Relaxed structures: CdSiP2

In CdSiP2, every Cd atom was replaced by Sn or Pb. Each began in the structure of CdSiP2, and the atoms and the lattice relaxed within its symmetry.

CdSiP2 (I-42d), relaxed in SCAN+rVV10 (VASP):
{"group": "I-42d", "cell": {"a": 5.66, "c": 10.46}, "sites": [["Cd", "4a", 0, 0, 0], ["P", "8d", 0.2042, 0.75, 0.625], ["Si", "4b", 0, 0, 0.5]]}

SnSiP2 (I-42d), unstable to distortion according to a learned potential, relaxed in SCAN+rVV10 (VASP):
{"group": "I-42d", "cell": {"a": 6.542, "c": 8.029}, "sites": [["P", "8d", 0.1772, 0.75, 0.625], ["Si", "4b", 0, 0, 0.5], ["Sn", "4a", 0, 0, 0]]}

SnSiP2 (I-42d), unstable to distortion according to a learned potential, relaxed in HISS (our DFT code):
{"group": "I-42d", "cell": {"a": 6.554, "c": 7.951}, "sites": [["P", "8d", 0.1752, 0.75, 0.625], ["Si", "4b", 0, 0, 0.5], ["Sn", "4a", 0, 0, 0]]}

PbSiP2 (I-42d), unstable to distortion according to a learned potential, relaxed in SCAN+rVV10 (VASP):
{"group": "I-42d", "cell": {"a": 6.662, "c": 8.04}, "sites": [["P", "8d", 0.1656, 0.75, 0.625], ["Pb", "4a", 0, 0, 0], ["Si", "4b", 0, 0, 0.5]]}

PbSiP2 (I-42d), unstable to distortion according to a learned potential, relaxed in HISS (our DFT code):
{"group": "I-42d", "cell": {"a": 6.66, "c": 8.043}, "sites": [["P", "8d", 0.1641, 0.75, 0.625], ["Pb", "4a", 0, 0, 0], ["Si", "4b", 0, 0, 0.5]]}

PbSiP2 (I-42d), held on the lattice of CdSiP2, relaxed in SCAN+rVV10 (VASP):
{"group": "I-42d", "cell": {"a": 5.66, "c": 10.46}, "sites": [["P", "8d", 0.1693, 0.75, 0.625], ["Pb", "4a", 0, 0, 0], ["Si", "4b", 0, 0, 0.5]]}

PbSiP2 (I-42d), held on the lattice of CdSiP2, relaxed in HSE06 (our DFT code):
{"group": "I-42d", "cell": {"a": 5.694, "c": 10.486}, "sites": [["P", "8d", 0.1682, 0.75, 0.625], ["Pb", "4a", 0, 0, 0], ["Si", "4b", 0, 0, 0.5]]}

PbSiP2 (I-42d), held on the lattice of CdSiP2, relaxed in HISS (our DFT code):
{"group": "I-42d", "cell": {"a": 5.663, "c": 10.454}, "sites": [["P", "8d", 0.1682, 0.75, 0.625], ["Pb", "4a", 0, 0, 0], ["Si", "4b", 0, 0, 0.5]]}
